Relaxed structures: SrHfCu8Ge2

Biaxial strain was applied to SrHfCu8Ge2 in the (010) plane. Positive strain is tensile. Indices refer to the conventional cell of the ordered crystal (Cmmm). The atoms and the rest of the lattice relaxed, so that the only stress is the imposed one.

SrHfCu8Ge2 (Cmmm), -0.8% biaxial strain in the (010) plane, relaxed in PBEsol (VASP):
{"group": "Cmmm", "cell": {"a": 4.899, "b": 8.717, "c": 8.129}, "sites": [["Cu", "4i", 0, 0.3301, 0], ["Cu", "4j", 0, 0.3257, 0.5], ["Cu", "8m", 0.25, 0.25, 0.2536], ["Ge", "4l", 0, 0.5, 0.258], ["Hf", "2d", 0, 0, 0.5], ["Sr", "2a", 0, 0, 0]]}

SrHfCu8Ge2 (Cmmm), -1.6% biaxial strain in the (010) plane, relaxed in PBEsol (VASP):
{"group": "Cmmm", "cell": {"a": 4.86, "b": 8.776, "c": 8.064}, "sites": [["Cu", "4i", 0, 0.3298, 0], ["Cu", "4j", 0, 0.3249, 0.5], ["Cu", "8m", 0.25, 0.25, 0.2531], ["Ge", "4l", 0, 0.5, 0.2585], ["Hf", "2d", 0, 0, 0.5], ["Sr", "2a", 0, 0, 0]]}

SrHfCu8Ge2 (Cmmm), -2.4% biaxial strain in the (010) plane, relaxed in PBEsol (VASP):
{"group": "Cmmm", "cell": {"a": 4.82, "b": 8.838, "c": 7.998}, "sites": [["Cu", "4i", 0, 0.3297, 0], ["Cu", "4j", 0, 0.3242, 0.5], ["Cu", "8m", 0.25, 0.25, 0.2526], ["Ge", "4l", 0, 0.5, 0.2591], ["Hf", "2d", 0, 0, 0.5], ["Sr", "2a", 0, 0, 0]]}

SrHfCu8Ge2 (Cmmm), -2.4% biaxial strain in the (010) plane, other dimensions held, relaxed in PBEsol (VASP):
{"group": "Cmmm", "cell": {"a": 4.82, "b": 8.656, "c": 7.998}, "sites": [["Cu", "4i", 0, 0.3304, 0], ["Cu", "4j", 0, 0.3259, 0.5], ["Cu", "8m", 0.25, 0.25, 0.253], ["Ge", "4l", 0, 0.5, 0.2577], ["Hf", "2d", 0, 0, 0.5], ["Sr", "2a", 0, 0, 0]]}
